Relaxed structures: Cd4Se3Te

In Cd4Se3Te, every Cd atom was replaced by Ge, Hg or Pb. Each began in the structure of Cd4Se3Te, and the atoms and the lattice relaxed within its symmetry.

Cd4Se3Te (R3m), relaxed in optB88-vdW (VASP):
{"group": "R3m", "cell": {"a": 4.443, "c": 43.532}, "sites": [["Cd", "3a", 0, 0, 0.2528], ["Cd", "3a", 0, 0, 0.5054], ["Cd", "3a", 0, 0, 0.7578], ["Cd", "3a", 0, 0, 0.9999], ["Se", "3a", 0, 0, 0.1913], ["Se", "3a", 0, 0, 0.4438], ["Se", "3a", 0, 0, 0.9387], ["Te", "3a", 0, 0, 0.6924]]}

Cd4Se3Te (R3m), relaxed in BEEF-vdW (VASP):
{"group": "R3m", "cell": {"a": 4.499, "c": 44.058}, "sites": [["Cd", "3a", 0, 0, 0.0001], ["Cd", "3a", 0, 0, 0.2528], ["Cd", "3a", 0, 0, 0.5053], ["Cd", "3a", 0, 0, 0.7577], ["Se", "3a", 0, 0, 0.1913], ["Se", "3a", 0, 0, 0.4438], ["Se", "3a", 0, 0, 0.9388], ["Te", "3a", 0, 0, 0.6922]]}

Cd4Se3Te (R3m), relaxed in r2SCAN+SOC (our DFT code):
{"group": "R3m", "cell": {"a": 4.411, "c": 43.224}, "sites": [["Cd", "3a", 0, 0, 0.0002], ["Cd", "3a", 0, 0, 0.2421], ["Cd", "3a", 0, 0, 0.4946], ["Cd", "3a", 0, 0, 0.7472], ["Se", "3a", 0, 0, 0.0614], ["Se", "3a", 0, 0, 0.5561], ["Se", "3a", 0, 0, 0.8087], ["Te", "3a", 0, 0, 0.3077]]}

Cd4Se3Te (R3m), relaxed in HISS+SOC (our DFT code):
{"group": "R3m", "cell": {"a": 4.391, "c": 43.063}, "sites": [["Cd", "3a", 0, 0, 0.2528], ["Cd", "3a", 0, 0, 0.5054], ["Cd", "3a", 0, 0, 0.7578], ["Cd", "3a", 0, 0, 0.9999], ["Se", "3a", 0, 0, 0.1913], ["Se", "3a", 0, 0, 0.4439], ["Se", "3a", 0, 0, 0.9387], ["Te", "3a", 0, 0, 0.6923]]}

Hg4Se3Te (R3m), relaxed in optB88-vdW (VASP):
{"group": "R3m", "cell": {"a": 4.491, "c": 44.044}, "sites": [["Hg", "3a", 0, 0, 0], ["Hg", "3a", 0, 0, 0.2529], ["Hg", "3a", 0, 0, 0.5054], ["Hg", "3a", 0, 0, 0.7574], ["Se", "3a", 0, 0, 0.1913], ["Se", "3a", 0, 0, 0.4437], ["Se", "3a", 0, 0, 0.939], ["Te", "3a", 0, 0, 0.6923]]}

Hg4Se3Te (R3m), relaxed in BEEF-vdW (VASP):
{"group": "R3m", "cell": {"a": 4.559, "c": 44.666}, "sites": [["Hg", "3a", 0, 0, 0.0002], ["Hg", "3a", 0, 0, 0.2529], ["Hg", "3a", 0, 0, 0.5053], ["Hg", "3a", 0, 0, 0.7573], ["Se", "3a", 0, 0, 0.1914], ["Se", "3a", 0, 0, 0.4437], ["Se", "3a", 0, 0, 0.9391], ["Te", "3a", 0, 0, 0.6921]]}

Hg4Se3Te (R3m), relaxed in r2SCAN+SOC (our DFT code):
{"group": "R3m", "cell": {"a": 4.425, "c": 43.396}, "sites": [["Hg", "3a", 0, 0, 0], ["Hg", "3a", 0, 0, 0.2426], ["Hg", "3a", 0, 0, 0.4946], ["Hg", "3a", 0, 0, 0.7471], ["Se", "3a", 0, 0, 0.061], ["Se", "3a", 0, 0, 0.5562], ["Se", "3a", 0, 0, 0.8087], ["Te", "3a", 0, 0, 0.3078]]}

Hg4Se3Te (R3m), relaxed in HSE06 (our DFT code):
{"group": "R3m", "cell": {"a": 4.437, "c": 43.506}, "sites": [["Hg", "3a", 0, 0, 0.2428], ["Hg", "3a", 0, 0, 0.4947], ["Hg", "3a", 0, 0, 0.7471], ["Hg", "3a", 0, 0, 0.9998], ["Se", "3a", 0, 0, 0.0609], ["Se", "3a", 0, 0, 0.5563], ["Se", "3a", 0, 0, 0.8086], ["Te", "3a", 0, 0, 0.3079]]}

Hg4Se3Te (R3m), relaxed in HISS+SOC (our DFT code):
{"group": "R3m", "cell": {"a": 4.389, "c": 43.061}, "sites": [["Hg", "3a", 0, 0, 0.2427], ["Hg", "3a", 0, 0, 0.4947], ["Hg", "3a", 0, 0, 0.7471], ["Hg", "3a", 0, 0, 0.9999], ["Se", "3a", 0, 0, 0.0609], ["Se", "3a", 0, 0, 0.5563], ["Se", "3a", 0, 0, 0.8086], ["Te", "3a", 0, 0, 0.3079]]}

Pb4Se3Te (R3m), unstable to distortion according to a learned potential, relaxed in BEEF-vdW (VASP):
{"group": "R3m", "cell": {"a": 4.413, "c": 60.153}, "sites": [["Pb", "3a", 0, 0, 0.2508], ["Pb", "3a", 0, 0, 0.5028], ["Pb", "3a", 0, 0, 0.755], ["Pb", "3a", 0, 0, 0.9992], ["Se", "3a", 0, 0, 0.1933], ["Se", "3a", 0, 0, 0.4454], ["Se", "3a", 0, 0, 0.9412], ["Te", "3a", 0, 0, 0.6944]]}

Pb4Se3Te (R3m), unstable to distortion according to a learned potential, relaxed in HSE06 (our DFT code):
{"group": "R3m", "cell": {"a": 4.263, "c": 61.598}, "sites": [["Pb", "3a", 0, 0, 0.0004], ["Pb", "3a", 0, 0, 0.245], ["Pb", "3a", 0, 0, 0.497], ["Pb", "3a", 0, 0, 0.7489], ["Se", "3a", 0, 0, 0.0589], ["Se", "3a", 0, 0, 0.555], ["Se", "3a", 0, 0, 0.8069], ["Te", "3a", 0, 0, 0.3059]]}

Pb4Se3Te (R3m), unstable to distortion according to a learned potential, relaxed in HISS+SOC (our DFT code):
{"group": "R3m", "cell": {"a": 4.157, "c": 64.126}, "sites": [["Pb", "3a", 0, 0, 0.2449], ["Pb", "3a", 0, 0, 0.4967], ["Pb", "3a", 0, 0, 0.7485], ["Pb", "3a", 0, 0, 0], ["Se", "3a", 0, 0, 0.059], ["Se", "3a", 0, 0, 0.5554], ["Se", "3a", 0, 0, 0.8072], ["Te", "3a", 0, 0, 0.3064]]}

Hg4Se3Te (R3m), held on the lattice of Cd4Se3Te, relaxed in BEEF-vdW (VASP):
{"group": "R3m", "cell": {"a": 4.499, "c": 44.057}, "sites": [["Hg", "3a", 0, 0, 0.0001], ["Hg", "3a", 0, 0, 0.2529], ["Hg", "3a", 0, 0, 0.5054], ["Hg", "3a", 0, 0, 0.7574], ["Se", "3a", 0, 0, 0.1913], ["Se", "3a", 0, 0, 0.4437], ["Se", "3a", 0, 0, 0.9389], ["Te", "3a", 0, 0, 0.6923]]}

Hg4Se3Te (R3m), held on the lattice of Cd4Se3Te, relaxed in HSE06 (our DFT code):
{"group": "R3m", "cell": {"a": 4.418, "c": 43.316}, "sites": [["Hg", "3a", 0, 0, 0.0002], ["Hg", "3a", 0, 0, 0.253], ["Hg", "3a", 0, 0, 0.5053], ["Hg", "3a", 0, 0, 0.7573], ["Se", "3a", 0, 0, 0.1914], ["Se", "3a", 0, 0, 0.4437], ["Se", "3a", 0, 0, 0.9391], ["Te", "3a", 0, 0, 0.6922]]}

Hg4Se3Te (R3m), held on the lattice of Cd4Se3Te, relaxed in HISS+SOC (our DFT code):
{"group": "R3m", "cell": {"a": 4.391, "c": 43.064}, "sites": [["Hg", "3a", 0, 0, 0.2427], ["Hg", "3a", 0, 0, 0.4947], ["Hg", "3a", 0, 0, 0.7471], ["Hg", "3a", 0, 0, 0.9998], ["Se", "3a", 0, 0, 0.0609], ["Se", "3a", 0, 0, 0.5563], ["Se", "3a", 0, 0, 0.8086], ["Te", "3a", 0, 0, 0.3079]]}
